Monoclinic ZrPt2CoSi4 from first principles

This crystal was derived from TiPt2NiSi4 (Pm; itself made from NiSi by substitution) by replacing Ni by Co, then replacing Ti by Zr.

PBE: plane-wave DFT (VASP), gave the structure
PET-OMat-S: machine-learned potential, relaxed for itself

Computing times, on virtual CPUs of a shared server
Method | k-points | One run
PBE (VASP) | 7×11×7 | 2.3 min on 2 CPUs
LAK (VASP) | 7×11×7 | 3.1 min on 12 CPUs
PET-OMat-S | n/a | under 1 s on 1 CPU
One run is the wall time to compute the 8-atom cell from scratch, at fixed geometry with those k-points, plus any analysis of its bands, orbitals and charges, which differs between methods.

The cell's proportions changed by 30% as it relaxed. A machine-learned potential finds that this structure, once disturbed, distorts and gains at least 8 meV per atom. The density of states is a broadened average over interpolated bands, and can be 20% or more from the value at the Fermi level itself. The properties listed below are for a state with no moment on Co.

Monoclinic, Pm (No. 6), with a = 6.075 Å, b = 3.203 Å, c = 6.358 Å, β = 102.9°
Si 1b (0.825, 1/2, 0.488), 1a (0.190, 0, 0.413), 1b (0.324, 1/2, 0.961), 1a (0.619, 0, 0.163)
Zr 1a (0.578, 0, 0.739)
Co 1b (0.447, 1/2, 0.345)
Pt 1a (0.042, 0, 0.744), 1b (0.975, 1/2, 0.148)

Property | PBE | PET-OMat-S
Formation energy (eV/atom) | −0.550 | −0.545
Volume per atom (Å³) | 15.07 | 15.09
Density of states at E_F (states/eV per atom) | 0.35 | n/a

It has no band gap in PBE.

At 0 K, PET-OMat-S finds it unstable against strain.